Relaxed structures: Pt3SSe5

In Pt3SSe5, every Pt atom was replaced by Zr, Sn, W or Re. Each began in the structure of Pt3SSe5, and the atoms and the lattice relaxed within its symmetry.

Pt3SSe5 (Cm), relaxed in r2SCAN+rVV10 (VASP):
{"group": "Cm", "cell": {"a": 12.384, "b": 3.7, "c": 8.333, "beta": 98.66}, "sites": [["Pt", "2a", 0.1693, 0.5, 0.3354], ["Pt", "2a", 0.3326, 0, 0.6631], ["Pt", "2a", 0.4955, 0.5, 0.0043], ["S", "2a", 0.2046, 0.5, 0.6266], ["Se", "2a", 0.03, 0, 0.3113], ["Se", "2a", 0.1337, 0.5, 0.0318], ["Se", "2a", 0.3078, 0, 0.3579], ["Se", "2a", 0.3563, 0, 0.9691], ["Se", "2a", 0.4701, 0.5, 0.7005]]}

Pt3SSe5 (Cm), relaxed in rev-vdW-DF2 (VASP):
{"group": "Cm", "cell": {"a": 11.895, "b": 3.749, "c": 8.203, "beta": 94.66}, "sites": [["Pt", "2a", 0.169, 0.5, 0.3362], ["Pt", "2a", 0.3314, 0, 0.6636], ["Pt", "2a", 0.4966, 0.5, 0.0035], ["S", "2a", 0.1994, 0.5, 0.6314], ["Se", "2a", 0.0246, 0, 0.3145], ["Se", "2a", 0.14, 0.5, 0.0282], ["Se", "2a", 0.3123, 0, 0.3539], ["Se", "2a", 0.3529, 0, 0.9745], ["Se", "2a", 0.4738, 0.5, 0.6942]]}

Zr3SSe5 (Cm), relaxed in r2SCAN+rVV10 (VASP):
{"group": "Cm", "cell": {"a": 13.926, "b": 3.771, "c": 8.977, "beta": 105.37}, "sites": [["S", "2a", 0.2016, 0.5, 0.6329], ["Se", "2a", 0.0252, 0, 0.3098], ["Se", "2a", 0.1398, 0.5, 0.028], ["Se", "2a", 0.3069, 0, 0.3587], ["Se", "2a", 0.357, 0, 0.9733], ["Se", "2a", 0.474, 0.5, 0.6936], ["Zr", "2a", 0.1661, 0.5, 0.3375], ["Zr", "2a", 0.3305, 0, 0.6661], ["Zr", "2a", 0.4989, 0.5, 0.0002]]}

Zr3SSe5 (Cm), relaxed in rev-vdW-DF2 (VASP):
{"group": "Cm", "cell": {"a": 13.823, "b": 3.747, "c": 8.913, "beta": 105.3}, "sites": [["S", "2a", 0.1998, 0.5, 0.6347], ["Se", "2a", 0.023, 0, 0.3115], ["Se", "2a", 0.1419, 0.5, 0.0258], ["Se", "2a", 0.3088, 0, 0.3567], ["Se", "2a", 0.3551, 0, 0.9755], ["Se", "2a", 0.4759, 0.5, 0.6913], ["Zr", "2a", 0.1661, 0.5, 0.3377], ["Zr", "2a", 0.3304, 0, 0.6666], ["Zr", "2a", 0.4991, 0.5, 0.0002]]}

Sn3SSe5 (Cm), relaxed in r2SCAN+rVV10 (VASP):
{"group": "Cm", "cell": {"a": 14.051, "b": 3.803, "c": 9.046, "beta": 105.39}, "sites": [["S", "2a", 0.201, 0.5, 0.6324], ["Se", "2a", 0.0264, 0, 0.3119], ["Se", "2a", 0.1383, 0.5, 0.0274], ["Se", "2a", 0.3068, 0, 0.3589], ["Se", "2a", 0.3559, 0, 0.9719], ["Se", "2a", 0.4741, 0.5, 0.6947], ["Sn", "2a", 0.1669, 0.5, 0.3365], ["Sn", "2a", 0.3325, 0, 0.6651], ["Sn", "2a", 0.498, 0.5, 0.0012]]}

Sn3SSe5 (Cm), relaxed in rev-vdW-DF2 (VASP):
{"group": "Cm", "cell": {"a": 13.836, "b": 3.838, "c": 8.989, "beta": 103.71}, "sites": [["S", "2a", 0.1988, 0.5, 0.6348], ["Se", "2a", 0.0235, 0, 0.3163], ["Se", "2a", 0.1405, 0.5, 0.0236], ["Se", "2a", 0.3103, 0, 0.3551], ["Se", "2a", 0.3518, 0, 0.9747], ["Se", "2a", 0.4778, 0.5, 0.6925], ["Sn", "2a", 0.1671, 0.5, 0.3362], ["Sn", "2a", 0.3331, 0, 0.6648], ["Sn", "2a", 0.4972, 0.5, 0.0019]]}

W3SSe5 (Cm), unstable to distortion according to a learned potential, relaxed in r2SCAN+rVV10 (VASP):
{"group": "Cm", "cell": {"a": 14.066, "b": 3.333, "c": 8.785, "beta": 115.31}, "sites": [["S", "2a", 0.3047, 0, 0.3566], ["Se", "2a", 0.0196, 0, 0.3134], ["Se", "2a", 0.1575, 0.5, 0.0288], ["Se", "2a", 0.1795, 0.5, 0.6402], ["Se", "2a", 0.3742, 0, 0.9546], ["Se", "2a", 0.4612, 0.5, 0.7087], ["W", "2a", 0.029, 0, 0.0442], ["W", "2a", 0.1685, 0.5, 0.3342], ["W", "2a", 0.3058, 0, 0.6194]]}

W3SSe5 (Cm), unstable to distortion according to a learned potential, relaxed in rev-vdW-DF2 (VASP):
{"group": "Cm", "cell": {"a": 14.015, "b": 3.317, "c": 8.749, "beta": 114.96}, "sites": [["S", "2a", 0.3064, 0, 0.3556], ["Se", "2a", 0.0178, 0, 0.3146], ["Se", "2a", 0.1602, 0.5, 0.0276], ["Se", "2a", 0.1768, 0.5, 0.6409], ["Se", "2a", 0.3726, 0, 0.9551], ["Se", "2a", 0.4626, 0.5, 0.7085], ["W", "2a", 0.0296, 0, 0.0439], ["W", "2a", 0.1687, 0.5, 0.3339], ["W", "2a", 0.3053, 0, 0.6198]]}

Re3SSe5 (Cm), unstable to distortion according to a learned potential, relaxed in rev-vdW-DF2 (VASP):
{"group": "Cm", "cell": {"a": 13.843, "b": 3.174, "c": 8.488, "beta": 105.06}, "sites": [["Re", "2a", 0.1928, 0.5, 0.373], ["Re", "2a", 0.3068, 0, 0.626], ["Re", "2a", 0.4963, 0.5, 0.0038], ["S", "2a", 0.183, 0.5, 0.6448], ["Se", "2a", 0.0386, 0, 0.3091], ["Se", "2a", 0.1444, 0.5, 0.0522], ["Se", "2a", 0.3267, 0, 0.3441], ["Se", "2a", 0.3492, 0, 0.9474], ["Se", "2a", 0.4622, 0.5, 0.6995]]}

Sn3SSe5 (Cm), held on the lattice of Pt3SSe5, relaxed in r2SCAN+rVV10 (VASP):
{"group": "Cm", "cell": {"a": 12.383, "b": 3.7, "c": 8.333, "beta": 98.65}, "sites": [["S", "2a", 0.191, 0.5, 0.6437], ["Se", "2a", 0.0146, 0, 0.3255], ["Se", "2a", 0.1475, 0.5, 0.0134], ["Se", "2a", 0.3194, 0, 0.3458], ["Se", "2a", 0.3413, 0, 0.9822], ["Se", "2a", 0.4893, 0.5, 0.6861], ["Sn", "2a", 0.167, 0.5, 0.3356], ["Sn", "2a", 0.3344, 0, 0.6645], ["Sn", "2a", 0.4957, 0.5, 0.0032]]}

Sn3SSe5 (Cm), held on the lattice of Pt3SSe5, relaxed in rev-vdW-DF2 (VASP):
{"group": "Cm", "cell": {"a": 11.894, "b": 3.749, "c": 8.203, "beta": 94.66}, "sites": [["S", "2a", 0.186, 0.5, 0.6505], ["Se", "2a", 0.008, 0, 0.3316], ["Se", "2a", 0.1531, 0.5, 0.0072], ["Se", "2a", 0.3248, 0, 0.3388], ["Se", "2a", 0.3348, 0, 0.9876], ["Se", "2a", 0.4965, 0.5, 0.6802], ["Sn", "2a", 0.1665, 0.5, 0.3372], ["Sn", "2a", 0.3348, 0, 0.6637], ["Sn", "2a", 0.4955, 0.5, 0.003]]}
